Orthorhombic Ba4HfSnTi2O12 from first principles

Ba4HfSnTi2O12 was built from Ba2HfTiO6 (Pmm2; itself made from BaTiO3 by substitution) by replacing 50% of the Hf by Sn in an ordered pattern.

The geometry is from PBEsol (VASP, 520 eV cutoff) under symmetry constraints. Single-point runs followed with the hybrid HSE03 (VASP). Values from the machine-learned potential MACE-MPA-0 follow a separate relaxation.

Computing times, on virtual CPUs of a shared server
Method | k-points | One run
PBEsol (VASP) | 4×4×3 | 3.8 min on 4 CPUs
revTPSS (VASP) | 4×4×3 | 3.4 min on 12 CPUs
HSE03 (VASP) | 2×2×2 | 5.6 min on 16 CPUs
MACE-MPA-0 | n/a | under 1 s on 1 CPU
One run is the wall time to compute the 20-atom cell from scratch, at fixed geometry with those k-points, plus any analysis of its bands, orbitals and charges, which differs between methods.

A review of the runs doubts the volume per atom and band gap from LDA+U (SIESTA), as this method may have relaxed the cell to another structure than the given one.

The crystal is orthorhombic (Amm2). Its primitive cell in POSCAR format:
Ba4HfSnTi2O12
1.0
-4.0648 0 -4.1152
4.0648 0 -4.1152
0 -8.1016 0
O Ti Ba Sn Hf
12 2 4 1 1
Direct
0.9682 0.9682 0.7394
0.4681 0.4681 0.7413
0.7141 0.2138 0
0.2138 0.7141 0
0.7141 0.7141 0
0.2148 0.2148 0
0.9682 0.9682 0.2606
0.4681 0.4681 0.2587
0.716 0.217 0.5
0.217 0.716 0.5
0.7254 0.7254 0.5
0.2258 0.2258 0.5
0.9486 0.9486 0.5
0.4487 0.4487 0.5
0.4605 0.9602 0.7422
0.9602 0.4605 0.7422
0.4605 0.9602 0.2578
0.9602 0.4605 0.2578
0.9639 0.9639 0
0.4637 0.4637 0

At 0 K, MACE-MPA-0 finds it unstable, with imaginary vibration at the zone centre (down to 217i cm⁻¹). Local-orbital LDA+U in the program SIESTA relaxes the crystal into a higher symmetry, or very nearly so. Its PBEsol energy of mixing from Ba2HfTiO6 and Ba2SnTiO6 in the Pmm2 structure is −9 meV/atom.

Property | PBEsol | HSE03 | MACE-MPA-0
Band gap (eV) | 2.35 | 3.57 | n/a
Formation energy (eV/atom) | −3.065 | n/a | −3.079
Volume per atom (Å³) | 13.55 | n/a | 14.07

In PBEsol the gap is direct in this ordered cell; the valence edge is mainly O p; the conduction edge is mainly Ti d.